Relaxed structures: NbAl8

In NbAl8, every Nb atom was replaced by Cu, Mo or Hf. Each began in the structure of NbAl8, and the atoms and the lattice relaxed within its symmetry.

NbAl8 (I4/mmm), unstable to distortion according to a learned potential, relaxed in LDA+SOC (our DFT code):
{"group": "I4/mmm", "cell": {"a": 8.676, "c": 3.77}, "sites": [["Al", "8h", 0.1637, 0.1637, 0.5], ["Al", "8i", 0, 0.3293, 0], ["Nb", "2a", 0, 0, 0]]}

NbAl8 (I4/mmm), unstable to distortion according to a learned potential, relaxed in r2SCAN+D3(BJ) (our DFT code):
{"group": "I4/mmm", "cell": {"a": 8.665, "c": 3.783}, "sites": [["Al", "8h", 0.1649, 0.1649, 0.5], ["Al", "8i", 0, 0.3306, 0], ["Nb", "2a", 0, 0, 0]]}

NbAl8 (I4/mmm), unstable to distortion according to a learned potential, relaxed in HISS (our DFT code):
{"group": "I4/mmm", "cell": {"a": 8.744, "c": 3.799}, "sites": [["Al", "8h", 0.1628, 0.1628, 0.5], ["Al", "8i", 0, 0.3285, 0], ["Nb", "2a", 0, 0, 0]]}

CuAl8 (I4/mmm), relaxed in LDA+SOC (our DFT code):
{"group": "I4/mmm", "cell": {"a": 8.329, "c": 3.92}, "sites": [["Al", "8h", 0.1619, 0.1619, 0.5], ["Al", "8i", 0, 0.3283, 0], ["Cu", "2a", 0, 0, 0]]}

CuAl8 (I4/mmm), relaxed in r2SCAN+D3(BJ) (our DFT code):
{"group": "I4/mmm", "cell": {"a": 8.328, "c": 3.913}, "sites": [["Al", "8h", 0.1626, 0.1626, 0.5], ["Al", "8i", 0, 0.3294, 0], ["Cu", "2a", 0, 0, 0]]}

CuAl8 (I4/mmm), relaxed in HISS (our DFT code):
{"group": "I4/mmm", "cell": {"a": 8.417, "c": 3.961}, "sites": [["Al", "8h", 0.1628, 0.1628, 0.5], ["Al", "8i", 0, 0.3292, 0], ["Cu", "2a", 0, 0, 0]]}

MoAl8 (I4/mmm), unstable to distortion according to a learned potential, relaxed in r2SCAN (our DFT code):
{"group": "I4/mmm", "cell": {"a": 8.706, "c": 3.709}, "sites": [["Al", "8h", 0.1615, 0.1615, 0.5], ["Al", "8i", 0, 0.3261, 0], ["Mo", "2a", 0, 0, 0]]}

MoAl8 (I4/mmm), unstable to distortion according to a learned potential, relaxed in LDA+SOC (our DFT code):
{"group": "I4/mmm", "cell": {"a": 8.656, "c": 3.685}, "sites": [["Al", "8h", 0.1608, 0.1608, 0.5], ["Al", "8i", 0, 0.3255, 0], ["Mo", "2a", 0, 0, 0]]}

MoAl8 (I4/mmm), unstable to distortion according to a learned potential, relaxed in r2SCAN+D3(BJ) (our DFT code):
{"group": "I4/mmm", "cell": {"a": 8.657, "c": 3.686}, "sites": [["Al", "8h", 0.162, 0.162, 0.5], ["Al", "8i", 0, 0.3266, 0], ["Mo", "2a", 0, 0, 0]]}

MoAl8 (I4/mmm), unstable to distortion according to a learned potential, relaxed in HISS (our DFT code):
{"group": "I4/mmm", "cell": {"a": 8.719, "c": 3.703}, "sites": [["Al", "8h", 0.1597, 0.1597, 0.5], ["Al", "8i", 0, 0.3244, 0], ["Mo", "2a", 0, 0, 0]]}

MoAl8 (I4/mmm), unstable to distortion according to a learned potential, relaxed in HSE06 (our DFT code):
{"group": "I4/mmm", "cell": {"a": 8.749, "c": 3.713}, "sites": [["Al", "8h", 0.1599, 0.1599, 0.5], ["Al", "8i", 0, 0.3245, 0], ["Mo", "2a", 0, 0, 0]]}

HfAl8 (I4/mmm), relaxed in PBEsol (GPAW):
{"group": "I4/mmm", "cell": {"a": 8.674, "c": 4.002}, "sites": [["Al", "8h", 0.1684, 0.1684, 0.5], ["Al", "8i", 0, 0.3352, 0], ["Hf", "2a", 0, 0, 0]]}

HfAl8 (I4/mmm), relaxed in LDA+SOC (our DFT code):
{"group": "I4/mmm", "cell": {"a": 8.591, "c": 3.957}, "sites": [["Al", "8h", 0.1679, 0.1679, 0.5], ["Al", "8i", 0, 0.3349, 0], ["Hf", "2a", 0, 0, 0]]}

HfAl8 (I4/mmm), relaxed in r2SCAN+D3(BJ) (our DFT code):
{"group": "I4/mmm", "cell": {"a": 8.57, "c": 3.99}, "sites": [["Al", "8h", 0.1693, 0.1693, 0.5], ["Al", "8i", 0, 0.3362, 0], ["Hf", "2a", 0, 0, 0]]}

HfAl8 (I4/mmm), relaxed in HISS (our DFT code):
{"group": "I4/mmm", "cell": {"a": 8.661, "c": 4.012}, "sites": [["Al", "8h", 0.1684, 0.1684, 0.5], ["Al", "8i", 0, 0.3354, 0], ["Hf", "2a", 0, 0, 0]]}

HfAl8 (I4/mmm), relaxed in HSE06 (our DFT code):
{"group": "I4/mmm", "cell": {"a": 8.702, "c": 4.011}, "sites": [["Al", "8h", 0.1685, 0.1685, 0.5], ["Al", "8i", 0, 0.3353, 0], ["Hf", "2a", 0, 0, 0]]}

CuAl8 (I4/mmm), held on the lattice of NbAl8, relaxed in r2SCAN (our DFT code):
{"group": "I4/mmm", "cell": {"a": 8.718, "c": 3.805}, "sites": [["Al", "8h", 0.1612, 0.1612, 0.5], ["Al", "8i", 0, 0.3304, 0], ["Cu", "2a", 0, 0, 0]]}

CuAl8 (I4/mmm), held on the lattice of NbAl8, relaxed in PBEsol (GPAW):
{"group": "I4/mmm", "cell": {"a": 8.749, "c": 3.805}, "sites": [["Al", "8h", 0.1608, 0.1608, 0.5], ["Al", "8i", 0, 0.3301, 0], ["Cu", "2a", 0, 0, 0]]}

CuAl8 (I4/mmm), held on the lattice of NbAl8, relaxed in LDA+SOC (our DFT code):
{"group": "I4/mmm", "cell": {"a": 8.676, "c": 3.77}, "sites": [["Al", "8h", 0.1602, 0.1602, 0.5], ["Al", "8i", 0, 0.3298, 0], ["Cu", "2a", 0, 0, 0]]}

CuAl8 (I4/mmm), held on the lattice of NbAl8, relaxed in r2SCAN+D3(BJ) (our DFT code):
{"group": "I4/mmm", "cell": {"a": 8.665, "c": 3.784}, "sites": [["Al", "8h", 0.1614, 0.1614, 0.5], ["Al", "8i", 0, 0.3305, 0], ["Cu", "2a", 0, 0, 0]]}

CuAl8 (I4/mmm), held on the lattice of NbAl8, relaxed in HISS (our DFT code):
{"group": "I4/mmm", "cell": {"a": 8.74, "c": 3.8}, "sites": [["Al", "8h", 0.1619, 0.1619, 0.5], ["Al", "8i", 0, 0.3306, 0], ["Cu", "2a", 0, 0, 0]]}

CuAl8 (I4/mmm), held on the lattice of NbAl8, relaxed in HSE06 (our DFT code):
{"group": "I4/mmm", "cell": {"a": 8.781, "c": 3.798}, "sites": [["Al", "8h", 0.1616, 0.1616, 0.5], ["Al", "8i", 0, 0.3306, 0], ["Cu", "2a", 0, 0, 0]]}
